Relaxed structures: Ga9NAs8

One point defect at a time was put into Ga9NAs8: As-on-Ga antisite (site 1 of 4); As vacancy (site 1 of 3); As interstitial. The perfect cell has 36 atoms. Its lattice was held, and the atoms relaxed.

Ga9NAs8 (P31m), relaxed in PBEsol:
{"group": "P31m", "cell": {"a": 6.769, "c": 9.579}, "sites": [["As", "2b", "1/3", "2/3", 0.784], ["As", "3c", 0, 0.3315, 0.4599], ["As", "3c", 0, 0.6742, 0.1132], ["Ga", "1a", 0, 0, 0.9989], ["Ga", "2b", "1/3", "2/3", 0.0345], ["Ga", "3c", 0, 0.2856, 0.7157], ["Ga", "3c", 0, 0.6712, 0.3684], ["N", "1a", 0, 0, 0.7858]]}

A neutral As-on-Ga antisite (site 1 of 4) in Ga9NAs8 (P31m), 36-atom cell, relaxed in r2SCAN:
{"group": "P31m", "cell": {"a": 6.781, "c": 19.176}, "sites": [["As", "1a", 0, 0, 0.0125], ["As", "2b", "1/3", "2/3", 0.3935], ["As", "2b", "1/3", "2/3", 0.8886], ["As", "3c", 0, 0.3282, 0.2348], ["As", "3c", 0, 0.3378, 0.7241], ["As", "3c", 0, 0.6667, 0.0656], ["As", "3c", 0, 0.6746, 0.5549], ["Ga", "1a", 0, 0, 0.5007], ["Ga", "2b", "1/3", "2/3", 0.0138], ["Ga", "2b", "1/3", "2/3", 0.5182], ["Ga", "3c", 0, 0.2808, 0.8499], ["Ga", "3c", 0, 0.2853, 0.3617], ["Ga", "3c", 0, 0.6656, 0.1922], ["Ga", "3c", 0, 0.6743, 0.6815], ["N", "1a", 0, 0, 0.3946], ["N", "1a", 0, 0, 0.8634]]}

A neutral As-on-Ga antisite (site 1 of 4) in Ga9NAs8 (P31m), 36-atom cell, relaxed in PBEsol:
{"group": "P31m", "cell": {"a": 6.769, "c": 19.159}, "sites": [["As", "1a", 0, 0, 0.0093], ["As", "2b", "1/3", "2/3", 0.393], ["As", "2b", "1/3", "2/3", 0.8884], ["As", "3c", 0, 0.3291, 0.2347], ["As", "3c", 0, 0.3379, 0.7248], ["As", "3c", 0, 0.6674, 0.0649], ["As", "3c", 0, 0.6748, 0.5551], ["Ga", "1a", 0, 0, 0.5004], ["Ga", "2b", "1/3", "2/3", 0.014], ["Ga", "2b", "1/3", "2/3", 0.518], ["Ga", "3c", 0, 0.2816, 0.8508], ["Ga", "3c", 0, 0.2846, 0.3617], ["Ga", "3c", 0, 0.6665, 0.1917], ["Ga", "3c", 0, 0.6746, 0.6817], ["N", "1a", 0, 0, 0.3946], ["N", "1a", 0, 0, 0.867]]}

A neutral As vacancy (site 1 of 3) in Ga9NAs8 (P31m), 36-atom cell, relaxed in r2SCAN:
{"group": "P3", "cell": {"a": 6.781, "c": 19.176}, "sites": [["As", "1b", "1/3", "2/3", 0.8925], ["As", "1c", "2/3", "1/3", 0.3945], ["As", "1c", "2/3", "1/3", 0.8928], ["As", "3d", 0.006, 0.3361, 0.2367], ["As", "3d", 0.0186, 0.6713, 0.5497], ["As", "3d", 0.3263, 0.3249, 0.0597], ["As", "3d", 0.3305, 0.005, 0.7261], ["Ga", "1a", 0, 0, 0.0008], ["Ga", "1a", 0, 0, 0.505], ["Ga", "1b", "1/3", "2/3", 0.0196], ["Ga", "1b", "1/3", "2/3", 0.4789], ["Ga", "1c", "2/3", "1/3", 0.0189], ["Ga", "1c", "2/3", "1/3", 0.5196], ["Ga", "3d", 0.0015, 0.285, 0.3663], ["Ga", "3d", 0.0081, 0.6697, 0.679], ["Ga", "3d", 0.2864, 0.0014, 0.8558], ["Ga", "3d", 0.3302, 0.3276, 0.1895], ["N", "1a", 0, 0, 0.3982], ["N", "1a", 0, 0, 0.8927]]}

A neutral As vacancy (site 1 of 3) in Ga9NAs8 (P31m), 36-atom cell, relaxed in PBEsol:
{"group": "P3", "cell": {"a": 6.769, "c": 19.159}, "sites": [["As", "1b", "1/3", "2/3", 0.8925], ["As", "1c", "2/3", "1/3", 0.3929], ["As", "1c", "2/3", "1/3", 0.8931], ["As", "3d", 0.0056, 0.3362, 0.2387], ["As", "3d", 0.0262, 0.6706, 0.5482], ["As", "3d", 0.3257, 0.3242, 0.0606], ["As", "3d", 0.3304, 0.0061, 0.7258], ["Ga", "1a", 0, 0, 0.0011], ["Ga", "1a", 0, 0, 0.5045], ["Ga", "1b", "1/3", "2/3", 0.0203], ["Ga", "1b", "1/3", "2/3", 0.4663], ["Ga", "1c", "2/3", "1/3", 0.0196], ["Ga", "1c", "2/3", "1/3", 0.5183], ["Ga", "3d", 0.0092, 0.6692, 0.6774], ["Ga", "3d", 0.0126, 0.2932, 0.3695], ["Ga", "3d", 0.2857, 0.0017, 0.8561], ["Ga", "3d", 0.3302, 0.3282, 0.1909], ["N", "1a", 0, 0, 0.3987], ["N", "1a", 0, 0, 0.8929]]}

A neutral As interstitial in Ga9NAs8 (P31m), 36-atom cell, spin-polarized, relaxed in r2SCAN:
37
Lattice="6.7809 0 0 -3.3905 5.8725 0 0 0 19.1759" pbc="T T T"
Ga 0.361 0 0.423
Ga 3.583 2.008 0.397
Ga 0.192 3.865 0.397
As 4.761 0 1.05
As 1.363 1.99 1.3
As -2.028 3.883 1.3
Ga 4.641 0 3.51
Ga 1.267 1.979 3.693
Ga -2.123 3.893 3.693
As 2.366 0 4.463
As -1.006 1.894 4.46
As 2.384 3.978 4.46
Ga 1.959 0 6.886
Ga 5.812 1.666 6.873
Ga 2.422 4.207 6.873
N 6.774 0 7.521
As 3.386 1.969 7.513
As -0.004 3.903 7.513
Ga 6.709 0 9.527
Ga 3.323 1.958 9.899
Ga -0.067 3.914 9.899
As 4.486 0 10.634
As 1.021 1.883 10.585
As 4.412 3.989 10.585
Ga 0.915 1.838 12.989
Ga 4.306 4.035 12.989
Ga 4.266 0 13.068
As 5.407 2.025 13.703
As 2.016 3.847 13.703
As 2.034 0 14.087
Ga 5.419 2.16 16.075
Ga 2.029 3.712 16.075
Ga 2.287 0 16.629
As 6.202 0 16.627
As 3.335 2.072 17.159
As -0.056 3.8 17.159
N 0.781 0 17.774

A neutral As interstitial in Ga9NAs8 (P31m), 36-atom cell, spin-polarized, relaxed in PBEsol (doubtful):
37
Lattice="6.7691 0 0 -3.3845 5.8622 0 0 0 19.1589" pbc="T T T"
Ga 0.326 0 0.373
Ga 3.581 2.011 0.433
Ga 0.196 3.851 0.433
As 4.747 0 1.062
As 1.352 1.962 1.306
As -2.033 3.9 1.306
Ga 4.634 0 3.518
Ga 1.264 1.967 3.703
Ga -2.121 3.895 3.703
As 2.371 0 4.483
As -1.009 1.895 4.465
As 2.376 3.968 4.465
Ga 1.943 0 6.904
Ga 5.794 1.66 6.881
Ga 2.41 4.202 6.881
N 6.752 0 7.514
As 3.374 1.968 7.505
As -0.011 3.894 7.505
Ga 6.682 0 9.507
Ga 3.315 1.952 9.893
Ga -0.07 3.91 9.893
As 4.473 0 10.647
As 1.009 1.871 10.571
As 4.394 3.991 10.571
Ga 0.865 1.807 12.967
Ga 4.249 4.055 12.967
Ga 4.196 0 13.076
As 5.343 2.039 13.664
As 1.959 3.823 13.664
As 1.951 0 14.159
Ga 5.455 2.163 16.035
Ga 2.071 3.699 16.035
As 6.389 0 16.342
Ga 2.364 0 16.697
As 3.394 2.092 17.174
As 0.01 3.771 17.174
N 0.774 0 17.721
